Relaxed structures: Ga2AlN3

Biaxial strain was applied to Ga2AlN3 in the (001) plane. Positive strain is tensile. The atoms and the rest of the lattice relaxed, so that the only stress is the imposed one.

Ga2AlN3 (I-4m2), -1% biaxial strain in the (001) plane, relaxed in PBEsol (Quantum ESPRESSO):
{"group": "I-4m2", "cell": {"a": 3.124, "c": 13.494}, "sites": [["Al", "2a", 0, 0, 0], ["Ga", "4e", 0, 0, 0.3351], ["N", "2d", 0, 0.5, 0.75], ["N", "4f", 0, 0.5, 0.0792]]}

Ga2AlN3 (I-4m2), -0.5% biaxial strain in the (001) plane, relaxed in PBEsol (Quantum ESPRESSO):
{"group": "I-4m2", "cell": {"a": 3.14, "c": 13.421}, "sites": [["Al", "2a", 0, 0, 0], ["Ga", "4e", 0, 0, 0.3351], ["N", "2d", 0, 0.5, 0.75], ["N", "4f", 0, 0.5, 0.0791]]}

Ga2AlN3 (I-4m2), +0.5% biaxial strain in the (001) plane, relaxed in PBEsol (Quantum ESPRESSO):
{"group": "I-4m2", "cell": {"a": 3.172, "c": 13.268}, "sites": [["Al", "2a", 0, 0, 0], ["Ga", "4e", 0, 0, 0.3352], ["N", "2d", 0, 0.5, 0.75], ["N", "4f", 0, 0.5, 0.079]]}

Ga2AlN3 (I-4m2), +1% biaxial strain in the (001) plane, relaxed in PBEsol (Quantum ESPRESSO):
{"group": "I-4m2", "cell": {"a": 3.188, "c": 13.197}, "sites": [["Al", "2a", 0, 0, 0], ["Ga", "4e", 0, 0, 0.3352], ["N", "2d", 0, 0.5, 0.75], ["N", "4f", 0, 0.5, 0.0789]]}

Ga2AlN3 (I-4m2), +1% biaxial strain in the (001) plane, other dimensions held, relaxed in PBEsol (Quantum ESPRESSO):
{"group": "I-4m2", "cell": {"a": 3.188, "c": 13.345}, "sites": [["Al", "2a", 0, 0, 0], ["Ga", "4e", 0, 0, 0.3352], ["N", "2d", 0, 0.5, 0.75], ["N", "4f", 0, 0.5, 0.079]]}
